Relaxed structures: Zr3RuZn2

In Zr3RuZn2, one Zn atom in 12 was replaced by Ni, Au or Hg. All runs used one cell of 36 atoms, in which the atoms and the lattice relaxed.

Zr3RuZn2 (P-3m1), relaxed in r2SCAN:
{"group": "P-3m1", "cell": {"a": 4.653, "c": 5.769}, "sites": [["Ru", "1b", 0, 0, 0.5], ["Zn", "2d", "1/3", "2/3", 0.8246], ["Zr", "1a", 0, 0, 0], ["Zr", "2d", "1/3", "2/3", 0.3331]]}

Ni substituting for Zn in Zr3RuZn2 (P-3m1), 1 in 12, relaxed in r2SCAN:
{"group": "P31m", "cell": {"a": 8.046, "c": 11.513}, "sites": [["Ni", "1a", 0, 0, 0.3921], ["Ru", "3c", 0, 0.6658, 0.7498], ["Ru", "3c", 0, 0.6663, 0.2496], ["Zn", "1a", 0, 0, 0.9112], ["Zn", "2b", "1/3", "2/3", 0.4152], ["Zn", "2b", "1/3", "2/3", 0.9139], ["Zn", "3c", 0, 0.3353, 0.0886], ["Zn", "3c", 0, 0.341, 0.5882], ["Zr", "1a", 0, 0, 0.1664], ["Zr", "1a", 0, 0, 0.6621], ["Zr", "2b", "1/3", "2/3", 0.169], ["Zr", "2b", "1/3", "2/3", 0.6667], ["Zr", "3c", 0, 0.3271, 0.3367], ["Zr", "3c", 0, 0.3317, 0.8346], ["Zr", "3c", 0, 0.6674, 0.0008], ["Zr", "3c", 0, 0.6769, 0.4978]]}

Au substituting for Zn in Zr3RuZn2 (P-3m1), 1 in 12, relaxed in r2SCAN:
{"group": "P31m", "cell": {"a": 8.076, "c": 11.56}, "sites": [["Au", "1a", 0, 0, 0.5669], ["Ru", "3c", 0, 0.3337, 0.2514], ["Ru", "3c", 0, 0.3373, 0.7528], ["Zn", "1a", 0, 0, 0.0787], ["Zn", "2b", "1/3", "2/3", 0.0895], ["Zn", "2b", "1/3", "2/3", 0.5915], ["Zn", "3c", 0, 0.6696, 0.9139], ["Zn", "3c", 0, 0.6733, 0.4125], ["Zr", "1a", 0, 0, 0.3232], ["Zr", "1a", 0, 0, 0.8285], ["Zr", "2b", "1/3", "2/3", 0.3357], ["Zr", "2b", "1/3", "2/3", 0.836], ["Zr", "3c", 0, 0.3349, 0.0007], ["Zr", "3c", 0, 0.3427, 0.4998], ["Zr", "3c", 0, 0.666, 0.1667], ["Zr", "3c", 0, 0.6683, 0.668]]}

Hg substituting for Zn in Zr3RuZn2 (P-3m1), 1 in 12, relaxed in r2SCAN:
{"group": "P31m", "cell": {"a": 8.084, "c": 11.583}, "sites": [["Hg", "1a", 0, 0, 0.5845], ["Ru", "3c", 0, 0.3336, 0.2498], ["Ru", "3c", 0, 0.3349, 0.7517], ["Zn", "1a", 0, 0, 0.0841], ["Zn", "2b", "1/3", "2/3", 0.0881], ["Zn", "2b", "1/3", "2/3", 0.5886], ["Zn", "3c", 0, 0.6683, 0.9137], ["Zn", "3c", 0, 0.671, 0.4115], ["Zr", "1a", 0, 0, 0.3262], ["Zr", "1a", 0, 0, 0.8356], ["Zr", "2b", "1/3", "2/3", 0.3332], ["Zr", "2b", "1/3", "2/3", 0.8356], ["Zr", "3c", 0, 0.3347, 0.0012], ["Zr", "3c", 0, 0.3408, 0.4967], ["Zr", "3c", 0, 0.6599, 0.6687], ["Zr", "3c", 0, 0.6654, 0.1662]]}
